Relaxed structures: Cd7S6Se

In Cd7S6Se, every Cd atom was replaced by Zn, Hg or Pb. Each began in the structure of Cd7S6Se, and the atoms and the lattice relaxed within its symmetry.

Hg7S6Se (R3m), held on the lattice of Cd7S6Se, relaxed in PBE (VASP):
{"group": "R3m", "cell": {"a": 4.221, "c": 72.427}, "sites": [["Hg", "3a", 0, 0, 0.1441], ["Hg", "3a", 0, 0, 0.2851], ["Hg", "3a", 0, 0, 0.4303], ["Hg", "3a", 0, 0, 0.5714], ["Hg", "3a", 0, 0, 0.7123], ["Hg", "3a", 0, 0, 0.8578], ["Hg", "3a", 0, 0, 0.9988], ["S", "3a", 0, 0, 0.1085], ["S", "3a", 0, 0, 0.2496], ["S", "3a", 0, 0, 0.5359], ["S", "3a", 0, 0, 0.6771], ["S", "3a", 0, 0, 0.8222], ["S", "3a", 0, 0, 0.9634], ["Se", "3a", 0, 0, 0.3934]]}
